Relaxed structures: BaO

In BaO, every Ba atom was replaced by Ca, Sr or Pb. Each began in the structure of BaO, and the atoms and the lattice relaxed within its symmetry.

BaO (P42/mnm), relaxed in r2SCAN+SOC (our DFT code):
{"group": "P4_2/mnm", "cell": {"a": 6.971, "c": 4.451}, "sites": [["Ba", "4f", 0.1908, 0.1908, 0], ["O", "4g", 0.1781, 0.8219, 0]]}

BaO (P42/mnm), relaxed in WC (SIESTA):
{"group": "P4_2/mnm", "cell": {"a": 6.762, "c": 4.552}, "sites": [["Ba", "4f", 0.1953, 0.1953, 0], ["O", "4g", 0.1813, 0.8187, 0]]}

CaO (P42/mnm), relaxed in r2SCAN (our DFT code):
{"group": "P4_2/mnm", "cell": {"a": 6.201, "c": 3.811}, "sites": [["Ca", "4f", 0.1843, 0.1843, 0], ["O", "4g", 0.1813, 0.8187, 0]]}

CaO (P42/mnm), relaxed in PBEsol (VASP):
{"group": "P4_2/mnm", "cell": {"a": 6.183, "c": 3.787}, "sites": [["Ca", "4f", 0.1842, 0.1842, 0], ["O", "4g", 0.1808, 0.8192, 0]]}

CaO (P42/mnm), relaxed in r2SCAN+SOC (our DFT code):
{"group": "P4_2/mnm", "cell": {"a": 6.201, "c": 3.811}, "sites": [["Ca", "4f", 0.1843, 0.1843, 0], ["O", "4g", 0.1813, 0.8187, 0]]}

CaO (P42/mnm), relaxed in WC (SIESTA):
{"group": "P4_2/mnm", "cell": {"a": 6.184, "c": 3.793}, "sites": [["Ca", "4f", 0.1845, 0.1845, 0], ["O", "4g", 0.1806, 0.8194, 0]]}

SrO (P42/mnm), relaxed in r2SCAN (our DFT code):
{"group": "P4_2/mnm", "cell": {"a": 6.628, "c": 4.111}, "sites": [["O", "4g", 0.1801, 0.8199, 0], ["Sr", "4f", 0.1861, 0.1861, 0]]}

SrO (P42/mnm), relaxed in PBEsol (VASP):
{"group": "P4_2/mnm", "cell": {"a": 6.609, "c": 4.076}, "sites": [["O", "4g", 0.1794, 0.8206, 0], ["Sr", "4f", 0.1857, 0.1857, 0]]}

SrO (P42/mnm), relaxed in r2SCAN+SOC (our DFT code):
{"group": "P4_2/mnm", "cell": {"a": 6.627, "c": 4.112}, "sites": [["O", "4g", 0.1801, 0.8199, 0], ["Sr", "4f", 0.1862, 0.1862, 0]]}

SrO (P42/mnm), relaxed in WC (SIESTA):
{"group": "P4_2/mnm", "cell": {"a": 6.584, "c": 4.101}, "sites": [["O", "4g", 0.1802, 0.8198, 0], ["Sr", "4f", 0.1863, 0.1863, 0]]}

PbO (P42/mnm), unstable to distortion according to a learned potential, relaxed in r2SCAN (our DFT code):
{"group": "P4_2/mnm", "cell": {"a": 5.477, "c": 5.109}, "sites": [["O", "4g", 0.1955, 0.8045, 0], ["Pb", "4f", 0.2252, 0.2252, 0]]}

PbO (P42/mnm), unstable to distortion according to a learned potential, relaxed in PBEsol (VASP):
{"group": "P4_2/mnm", "cell": {"a": 5.334, "c": 5.1}, "sites": [["O", "4g", 0.2042, 0.7958, 0], ["Pb", "4f", 0.2352, 0.2352, 0]]}

PbO (P42/mnm), unstable to distortion according to a learned potential, relaxed in r2SCAN+SOC (our DFT code):
{"group": "P4_2/mnm", "cell": {"a": 5.494, "c": 5.11}, "sites": [["O", "4g", 0.1926, 0.8074, 0], ["Pb", "4f", 0.223, 0.223, 0]]}

PbO (P42/mnm), unstable to distortion according to a learned potential, relaxed in HSE06 (our DFT code):
{"group": "P4_2/mnm", "cell": {"a": 5.572, "c": 5.084}, "sites": [["O", "4g", 0.1903, 0.8097, 0], ["Pb", "4f", 0.2182, 0.2182, 0]]}

PbO (P42/mnm), unstable to distortion according to a learned potential, relaxed in WC (SIESTA):
{"group": "P4_2/mnm", "cell": {"a": 5.251, "c": 5.18}, "sites": [["O", "4g", 0.2181, 0.7819, 0], ["Pb", "4f", 0.2468, 0.2468, 0]]}

SrO (P42/mnm), held on the lattice of BaO, relaxed in r2SCAN (our DFT code):
{"group": "P4_2/mnm", "cell": {"a": 6.983, "c": 4.443}, "sites": [["O", "4g", 0.1776, 0.8224, 0], ["Sr", "4f", 0.183, 0.183, 0]]}

SrO (P42/mnm), held on the lattice of BaO, relaxed in r2SCAN+SOC (our DFT code):
{"group": "P4_2/mnm", "cell": {"a": 6.979, "c": 4.444}, "sites": [["O", "4g", 0.1776, 0.8224, 0], ["Sr", "4f", 0.1831, 0.1831, 0]]}

SrO (P42/mnm), held on the lattice of BaO, relaxed in WC (SIESTA):
{"group": "P4_2/mnm", "cell": {"a": 6.752, "c": 4.561}, "sites": [["O", "4g", 0.1807, 0.8193, 0], ["Sr", "4f", 0.1871, 0.1871, 0]]}
